Relaxed structures: Y4PtSe2S

In Y4PtSe2S, one Y atom in 16 (next to 2 Pt, 1 S and 3 Se) was replaced by La or Hf. All runs used one cell of 32 atoms, in which the atoms and the lattice relaxed.

Y4PtSe2S (P2/m), relaxed in HSE06:
{"group": "P2/m", "cell": {"a": 7.074, "b": 3.972, "c": 7.122, "beta": 109.45}, "sites": [["Pt", "1a", 0, 0, 0], ["S", "1e", 0.5, 0.5, 0], ["Se", "1f", 0, 0.5, 0.5], ["Se", "1g", 0.5, 0, 0.5], ["Y", "2m", 0.2553, 0, 0.7636], ["Y", "2n", 0.2363, 0.5, 0.2288]]}

La substituting for Y (next to 2 Pt, 1 S and 3 Se) in Y4PtSe2S (P2/m), 1 in 16, relaxed in r2SCAN:
32
Lattice="4.7571 0 6.7329 -7.1178 7.9938 0.0324 -7.1178 -7.9938 0.0324" pbc="T T T"
Pt -7.11 0.003 0.045
Pt -7.11 3.994 0.045
La -6.01 -5.995 1.55
Y -9.513 -3.986 1.634
Y -5.966 -1.97 1.592
Y -9.473 -0.002 1.629
Y -2.396 -0.011 1.602
Y -5.974 1.998 1.58
Y -9.473 3.999 1.629
Y -5.966 5.967 1.592
Se -4.716 -3.945 3.434
Se -8.3 -2.003 3.413
Se -1.183 -1.994 3.381
Se -4.733 0.008 3.406
Se -8.302 1.998 3.409
Se -1.253 1.998 3.407
Se -4.733 3.989 3.406
Se -4.716 7.942 3.434
Y 0.02 -3.98 5.132
Y -3.505 -5.995 5.213
Y -3.49 -1.99 5.239
Y -7.098 -0.017 5.164
Y -0.005 -0.002 5.169
Y -3.5 1.998 5.232
Y -0.005 3.999 5.169
Y -3.49 5.987 5.239
Pt -2.37 -3.959 6.747
S 1.198 -2 6.747
S -5.881 1.998 6.724
S 1.197 1.998 6.739
Pt -2.37 7.956 6.747
S -5.92 -1.997 6.779

La substituting for Y (next to 2 Pt, 1 S and 3 Se) in Y4PtSe2S (P2/m), 1 in 16, relaxed in PBEsol:
32
Lattice="4.6996 0 6.6304 -7.0114 7.8933 0.0175 -7.0114 -7.8933 0.0175" pbc="T T T"
Pt -7.004 -0.001 0.03
Pt -7.004 3.948 0.03
La -5.899 -5.92 1.535
Y -9.391 -3.938 1.604
Y -5.84 -1.951 1.587
Y -9.359 -0.002 1.6
Y -2.379 -0.008 1.586
Y -5.853 1.973 1.571
Y -9.359 3.949 1.6
Y -5.84 5.898 1.587
Se -8.168 -1.979 3.338
Se -1.157 -1.968 3.32
Se -4.656 0.014 3.337
Se -8.169 1.973 3.338
Se -4.656 3.933 3.337
Se -4.639 -3.903 3.365
Se -1.223 1.973 3.356
Se -4.639 7.85 3.365
Y 0.06 -3.932 5.037
Y -3.467 -5.92 5.097
Y -3.465 -1.956 5.102
Y -6.952 -0.015 5.054
Y 0.038 -0.004 5.068
Y -3.467 1.973 5.109
Y 0.038 3.951 5.068
Y -3.465 5.902 5.102
Pt -2.324 -3.898 6.625
S 1.193 -1.976 6.638
S -5.779 1.973 6.608
S 1.192 1.973 6.633
Pt -2.324 7.844 6.625
S -5.818 -1.971 6.656

La substituting for Y (next to 2 Pt, 1 S and 3 Se) in Y4PtSe2S (P2/m), 1 in 16, relaxed in HSE06:
32
Lattice="4.7358 0 6.706 -7.1046 7.9738 0.0455 -7.1046 -7.9738 0.0455" pbc="T T T"
Pt -7.096 0.006 0.059
Pt -7.096 3.981 0.059
La -6 -5.98 1.559
Y -5.96 -1.962 1.594
Y -9.47 -0.002 1.646
Y -2.403 -0.009 1.605
Y -5.965 1.993 1.585
Y -9.47 3.989 1.646
Y -5.96 5.949 1.594
Y -9.507 -3.978 1.65
Se -4.712 -3.932 3.434
Se -8.292 -1.996 3.419
Se -1.187 -1.99 3.373
Se -4.729 0.008 3.408
Se -8.294 1.993 3.415
Se -1.258 1.993 3.398
Se -4.729 3.979 3.408
Se -4.712 7.919 3.434
Y 0.018 -3.972 5.114
Y -0.005 -0.001 5.147
Y -0.005 3.988 5.147
Y -3.508 -5.98 5.207
Y -3.489 -1.987 5.239
Y -7.086 -0.015 5.159
Y -3.502 1.993 5.229
Y -3.489 5.974 5.239
Pt -2.378 -3.95 6.734
S 1.184 -1.994 6.725
S -5.886 1.993 6.717
S 1.184 1.993 6.716
Pt -2.378 7.937 6.734
S -5.921 -1.993 6.77

Hf substituting for Y (next to 2 Pt, 1 S and 3 Se) in Y4PtSe2S (P2/m), 1 in 16, relaxed in r2SCAN:
32
Lattice="4.7623 0 6.7366 -7.0675 7.9192 -0.0088 -7.0675 -7.9192 -0.0088" pbc="T T T"
S -10.599 -1.984 -0.012
S -3.532 -1.975 -0.003
S -10.664 1.98 0.043
S -3.533 1.98 0
Pt -7.025 -7.853 0.054
Pt -7.025 -4.026 0.054
Hf -5.962 -5.939 1.455
Y -5.925 -1.997 1.543
Y -5.933 1.98 1.528
Y -5.925 5.956 1.543
Y -9.384 -3.96 1.575
Y -9.416 0.003 1.575
Y -2.316 0 1.583
Y -9.416 3.957 1.575
Se -4.718 -7.851 3.314
Se -4.718 -4.028 3.314
Se -1.076 1.98 3.325
Se -8.222 -1.973 3.358
Se -1.154 -1.987 3.367
Se -4.684 -0.002 3.366
Se -8.218 1.98 3.353
Se -4.684 3.962 3.366
Y 0.033 0.002 5.136
Y 0.033 3.958 5.136
Y -3.434 -5.939 5.196
Y 0.018 -3.961 5.16
Y -3.452 -2.02 5.174
Y -7.049 0.002 5.151
Y -3.435 1.98 5.188
Y -3.452 5.98 5.174
Pt -2.312 -0.019 6.719
Pt -2.312 3.979 6.719

Hf substituting for Y (next to 2 Pt, 1 S and 3 Se) in Y4PtSe2S (P2/m), 1 in 16, relaxed in PBEsol:
32
Lattice="4.6997 0 6.6271 -6.9632 7.8159 -0.0167 -6.9632 -7.8159 -0.0167" pbc="T T T"
S -10.497 1.954 0.02
S -3.486 1.954 -0.007
Pt -6.918 -7.689 0.054
Pt -6.918 -4.035 0.054
Hf -5.766 -5.862 1.535
Y -9.276 -3.913 1.546
Y -5.828 -1.971 1.51
Y -9.308 0.007 1.549
Y -9.308 3.901 1.549
Y -5.828 5.878 1.51
Y -2.313 0.005 1.562
Y -5.799 1.954 1.55
Se -4.646 -7.77 3.251
Se -4.646 -3.954 3.251
Se -1.135 -1.961 3.307
Se -8.098 -1.947 3.29
Se -4.611 -0.021 3.304
Se -8.097 1.954 3.284
Se -1.061 1.954 3.264
Se -4.611 3.929 3.304
Y -3.445 -5.862 5.025
Y -6.913 0.007 5.04
Y 0.065 0.006 5.032
Y -3.424 1.954 5.042
Y 0.065 3.902 5.032
Y 0.05 -3.915 5.057
Y -3.404 -2.004 5.079
Y -3.404 5.912 5.079
S -5.745 -1.959 6.601
S 1.219 -1.949 6.618
Pt -2.272 0.008 6.602
Pt -2.272 3.9 6.602

Hf substituting for Y (next to 2 Pt, 1 S and 3 Se) in Y4PtSe2S (P2/m), 1 in 16, relaxed in HSE06:
32
Lattice="4.7516 0 6.721 -7.0596 7.8887 -0.0031 -7.0596 -7.8887 -0.0031" pbc="T T T"
S -10.588 -1.977 -0.005
S -3.528 -1.967 -0.002
S -3.53 1.972 0.001
Pt -7.017 -7.833 0.061
Pt -7.017 -4 0.061
S -10.648 1.972 0.05
Hf -5.96 -5.917 1.457
Y -5.936 1.972 1.516
Y -9.377 -3.944 1.58
Y -5.913 -1.991 1.551
Y -9.421 0 1.584
Y -2.318 0 1.584
Y -9.421 3.944 1.584
Y -5.913 5.935 1.551
Se -4.715 -7.817 3.313
Se -4.715 -4.016 3.313
Se -8.213 1.972 3.349
Se -1.079 1.972 3.325
Se -8.216 -1.965 3.357
Se -1.157 -1.98 3.36
Se -4.682 0.002 3.364
Se -4.682 3.942 3.364
Y 0.016 -3.946 5.149
Y -7.043 0.001 5.146
Y 0.04 -0.001 5.119
Y 0.04 3.945 5.119
Y -3.424 -5.917 5.204
Y -3.457 -2.014 5.161
Y -3.426 1.972 5.196
Y -3.457 5.958 5.161
Pt -2.314 -0.032 6.71
Pt -2.314 3.976 6.71
